Relaxed structures: Zr2Pt2Te3Se5

A uniaxial stress strained Zr2Pt2Te3Se5 along [010]. Positive strain is tensile. Indices refer to the conventional cell of the ordered crystal (Pm). On the hexagonal axes of the simpler crystal in which Te and Se aren't told apart, [010] is of the type <11-20>. The atoms and the rest of the lattice relaxed, so that the only stress is the imposed one.

Zr2Pt2Te3Se5 (Pm), relaxed in BEEF-vdW (VASP):
{"group": "Pm", "cell": {"a": 6.738, "b": 3.893, "c": 12.851, "beta": 90.08}, "sites": [["Pt", "1a", 0.9997, 0, 0.51], ["Pt", "1b", 0.4994, 0.5, 0.508], ["Se", "1a", 0.3356, 0, 0.8689], ["Se", "1a", 0.6649, 0, 0.6113], ["Se", "1b", 0.1662, 0.5, 0.1113], ["Se", "1b", 0.1679, 0.5, 0.6121], ["Se", "1b", 0.8312, 0.5, 0.8714], ["Te", "1a", 0.3307, 0, 0.3969], ["Te", "1a", 0.6683, 0, 0.1348], ["Te", "1b", 0.8346, 0.5, 0.3981], ["Zr", "1a", 0.0054, 0, 0.989], ["Zr", "1b", 0.4962, 0.5, 0.9879]]}

Zr2Pt2Te3Se5 (Pm), -0.8% uniaxial strain along [010], relaxed in r2SCAN+rVV10 (VASP):
{"group": "Pm", "cell": {"a": 6.683, "b": 3.822, "c": 12.015, "beta": 90.18}, "sites": [["Pt", "1a", 0.9997, 0, 0.4868], ["Pt", "1b", 0.4993, 0.5, 0.4905], ["Se", "1a", 0.3354, 0, 0.1419], ["Se", "1a", 0.664, 0, 0.3812], ["Se", "1b", 0.1662, 0.5, 0.8824], ["Se", "1b", 0.1689, 0.5, 0.3798], ["Se", "1b", 0.8316, 0.5, 0.1389], ["Te", "1a", 0.3289, 0, 0.6074], ["Te", "1a", 0.6679, 0, 0.8584], ["Te", "1b", 0.8358, 0.5, 0.6053], ["Zr", "1a", 0.0061, 0, 0.0134], ["Zr", "1b", 0.4961, 0.5, 0.0139]]}

Zr2Pt2Te3Se5 (Pm), -0.8% uniaxial strain along [010], relaxed in rev-vdW-DF2 (VASP):
{"group": "Pm", "cell": {"a": 6.689, "b": 3.826, "c": 11.7, "beta": 90.16}, "sites": [["Pt", "1a", 0.9998, 0, 0.4874], ["Pt", "1b", 0.4993, 0.5, 0.4918], ["Se", "1a", 0.3351, 0, 0.146], ["Se", "1a", 0.664, 0, 0.3785], ["Se", "1b", 0.1663, 0.5, 0.8758], ["Se", "1b", 0.1692, 0.5, 0.377], ["Se", "1b", 0.8314, 0.5, 0.1422], ["Te", "1a", 0.3285, 0, 0.6134], ["Te", "1a", 0.6682, 0, 0.8526], ["Te", "1b", 0.8361, 0.5, 0.6107], ["Zr", "1a", 0.0071, 0, 0.0122], ["Zr", "1b", 0.495, 0.5, 0.0123]]}

Zr2Pt2Te3Se5 (Pm), -0.8% uniaxial strain along [010], relaxed in BEEF-vdW (VASP):
{"group": "Pm", "cell": {"a": 6.751, "b": 3.862, "c": 12.899, "beta": 90.17}, "sites": [["Pt", "1a", 0.0002, 0, 0.4898], ["Pt", "1b", 0.4999, 0.5, 0.4918], ["Se", "1a", 0.3352, 0, 0.1313], ["Se", "1a", 0.6654, 0, 0.3884], ["Se", "1b", 0.1656, 0.5, 0.8888], ["Se", "1b", 0.1684, 0.5, 0.3876], ["Se", "1b", 0.831, 0.5, 0.1287], ["Te", "1a", 0.3309, 0, 0.603], ["Te", "1a", 0.6673, 0, 0.8655], ["Te", "1b", 0.8348, 0.5, 0.6018], ["Zr", "1a", 0.0052, 0, 0.0111], ["Zr", "1b", 0.4961, 0.5, 0.0123]]}

Zr2Pt2Te3Se5 (Pm), +0.8% uniaxial strain along [010], relaxed in r2SCAN+rVV10 (VASP):
{"group": "Pm", "cell": {"a": 6.654, "b": 3.884, "c": 11.943, "beta": 90.37}, "sites": [["Pt", "1a", 0.9992, 0, 0.5128], ["Pt", "1b", 0.4987, 0.5, 0.5091], ["Se", "1a", 0.3356, 0, 0.8585], ["Se", "1a", 0.6636, 0, 0.6183], ["Se", "1b", 0.1672, 0.5, 0.1177], ["Se", "1b", 0.1684, 0.5, 0.6196], ["Se", "1b", 0.8314, 0.5, 0.8613], ["Te", "1a", 0.3288, 0, 0.3927], ["Te", "1a", 0.6694, 0, 0.142], ["Te", "1b", 0.8357, 0.5, 0.3949], ["Zr", "1a", 0.0062, 0, 0.9868], ["Zr", "1b", 0.496, 0.5, 0.9863]]}

Zr2Pt2Te3Se5 (Pm), +0.8% uniaxial strain along [010], relaxed in rev-vdW-DF2 (VASP):
{"group": "Pm", "cell": {"a": 6.658, "b": 3.888, "c": 11.643, "beta": 90.4}, "sites": [["Pt", "1a", 0.9993, 0, 0.5123], ["Pt", "1b", 0.4987, 0.5, 0.5079], ["Se", "1a", 0.3354, 0, 0.8545], ["Se", "1a", 0.6634, 0, 0.6209], ["Se", "1b", 0.1671, 0.5, 0.1241], ["Se", "1b", 0.1685, 0.5, 0.6223], ["Se", "1b", 0.8314, 0.5, 0.8581], ["Te", "1a", 0.3285, 0, 0.3869], ["Te", "1a", 0.6695, 0, 0.1476], ["Te", "1b", 0.8362, 0.5, 0.3896], ["Zr", "1a", 0.0071, 0, 0.9879], ["Zr", "1b", 0.495, 0.5, 0.9877]]}

Zr2Pt2Te3Se5 (Pm), +0.8% uniaxial strain along [010], relaxed in BEEF-vdW (VASP):
{"group": "Pm", "cell": {"a": 6.725, "b": 3.924, "c": 12.806, "beta": 90.33}, "sites": [["Pt", "1a", 0.9992, 0, 0.5098], ["Pt", "1b", 0.4989, 0.5, 0.5078], ["Se", "1a", 0.3359, 0, 0.8692], ["Se", "1a", 0.6644, 0, 0.611], ["Se", "1b", 0.1669, 0.5, 0.1115], ["Se", "1b", 0.1675, 0.5, 0.6118], ["Se", "1b", 0.8313, 0.5, 0.8715], ["Te", "1a", 0.3304, 0, 0.3969], ["Te", "1a", 0.6693, 0, 0.1352], ["Te", "1b", 0.8345, 0.5, 0.3981], ["Zr", "1a", 0.0056, 0, 0.9891], ["Zr", "1b", 0.4963, 0.5, 0.9881]]}

Zr2Pt2Te3Se5 (Pm), +1.6% uniaxial strain along [010], relaxed in r2SCAN+rVV10 (VASP):
{"group": "Pm", "cell": {"a": 6.64, "b": 3.914, "c": 11.905, "beta": 90.65}, "sites": [["Pt", "1a", 0.999, 0, 0.5127], ["Pt", "1b", 0.4984, 0.5, 0.509], ["Se", "1a", 0.3356, 0, 0.8587], ["Se", "1a", 0.6634, 0, 0.618], ["Se", "1b", 0.1676, 0.5, 0.1177], ["Se", "1b", 0.1683, 0.5, 0.6194], ["Se", "1b", 0.8312, 0.5, 0.8614], ["Te", "1a", 0.3287, 0, 0.3927], ["Te", "1a", 0.6702, 0, 0.1423], ["Te", "1b", 0.8357, 0.5, 0.3949], ["Zr", "1a", 0.0061, 0, 0.9869], ["Zr", "1b", 0.4959, 0.5, 0.9864]]}

Zr2Pt2Te3Se5 (Pm), +1.6% uniaxial strain along [010], relaxed in rev-vdW-DF2 (VASP):
{"group": "Pm", "cell": {"a": 6.642, "b": 3.919, "c": 11.614, "beta": 90.69}, "sites": [["Pt", "1a", 0.9991, 0, 0.5122], ["Pt", "1b", 0.4985, 0.5, 0.5078], ["Se", "1a", 0.3355, 0, 0.8547], ["Se", "1a", 0.6632, 0, 0.6207], ["Se", "1b", 0.1675, 0.5, 0.1241], ["Se", "1b", 0.1683, 0.5, 0.622], ["Se", "1b", 0.8312, 0.5, 0.8582], ["Te", "1a", 0.3285, 0, 0.3871], ["Te", "1a", 0.6701, 0, 0.1477], ["Te", "1b", 0.8362, 0.5, 0.3898], ["Zr", "1a", 0.0071, 0, 0.988], ["Zr", "1b", 0.4949, 0.5, 0.9877]]}

Zr2Pt2Te3Se5 (Pm), +1.6% uniaxial strain along [010], relaxed in BEEF-vdW (VASP):
{"group": "Pm", "cell": {"a": 6.712, "b": 3.956, "c": 12.759, "beta": 90.59}, "sites": [["Pt", "1a", 0.9989, 0, 0.5096], ["Pt", "1b", 0.4986, 0.5, 0.5076], ["Se", "1a", 0.336, 0, 0.8694], ["Se", "1a", 0.6641, 0, 0.6108], ["Se", "1b", 0.1673, 0.5, 0.6116], ["Se", "1b", 0.1674, 0.5, 0.1117], ["Se", "1b", 0.8312, 0.5, 0.8716], ["Te", "1a", 0.3303, 0, 0.3968], ["Te", "1a", 0.6701, 0, 0.1355], ["Te", "1b", 0.8345, 0.5, 0.3981], ["Zr", "1a", 0.0055, 0, 0.9892], ["Zr", "1b", 0.4961, 0.5, 0.9882]]}

Zr2Pt2Te3Se5 (Pm), +1.6% uniaxial strain along [010], other dimensions held, relaxed in r2SCAN+rVV10 (VASP):
{"group": "Pm", "cell": {"a": 6.669, "b": 3.914, "c": 11.978, "beta": 90.09}, "sites": [["Pt", "1a", 0.9985, 0, 0.5126], ["Pt", "1b", 0.498, 0.5, 0.5091], ["Se", "1a", 0.3379, 0, 0.8597], ["Se", "1a", 0.6617, 0, 0.6172], ["Se", "1b", 0.1662, 0.5, 0.1166], ["Se", "1b", 0.1664, 0.5, 0.6186], ["Se", "1b", 0.8333, 0.5, 0.8623], ["Te", "1a", 0.3299, 0, 0.3938], ["Te", "1a", 0.6686, 0, 0.1412], ["Te", "1b", 0.8365, 0.5, 0.3958], ["Zr", "1a", 0.0065, 0, 0.9868], ["Zr", "1b", 0.4964, 0.5, 0.9863]]}

Zr2Pt2Te3Se5 (Pm), +1.6% uniaxial strain along [010], other dimensions held, relaxed in rev-vdW-DF2 (VASP):
{"group": "Pm", "cell": {"a": 6.674, "b": 3.919, "c": 11.671, "beta": 90.12}, "sites": [["Pt", "1a", 0.9985, 0, 0.5121], ["Pt", "1b", 0.498, 0.5, 0.5078], ["Se", "1a", 0.3379, 0, 0.8557], ["Se", "1a", 0.6613, 0, 0.6198], ["Se", "1b", 0.1662, 0.5, 0.1231], ["Se", "1b", 0.1664, 0.5, 0.6212], ["Se", "1b", 0.8334, 0.5, 0.8592], ["Te", "1a", 0.3295, 0, 0.3881], ["Te", "1a", 0.6688, 0, 0.1469], ["Te", "1b", 0.837, 0.5, 0.3905], ["Zr", "1a", 0.0076, 0, 0.9879], ["Zr", "1b", 0.4954, 0.5, 0.9878]]}

Zr2Pt2Te3Se5 (Pm), +1.6% uniaxial strain along [010], other dimensions held, relaxed in BEEF-vdW (VASP):
{"group": "Pm", "cell": {"a": 6.739, "b": 3.956, "c": 12.846, "beta": 90.06}, "sites": [["Pt", "1a", 0.9977, 0, 0.51], ["Pt", "1b", 0.4975, 0.5, 0.5083], ["Se", "1a", 0.3391, 0, 0.8699], ["Se", "1a", 0.6618, 0, 0.6105], ["Se", "1b", 0.1646, 0.5, 0.6112], ["Se", "1b", 0.1667, 0.5, 0.1099], ["Se", "1b", 0.834, 0.5, 0.8722], ["Te", "1a", 0.3309, 0, 0.3985], ["Te", "1a", 0.6693, 0, 0.1338], ["Te", "1b", 0.8345, 0.5, 0.3996], ["Zr", "1a", 0.0066, 0, 0.9885], ["Zr", "1b", 0.4972, 0.5, 0.9878]]}
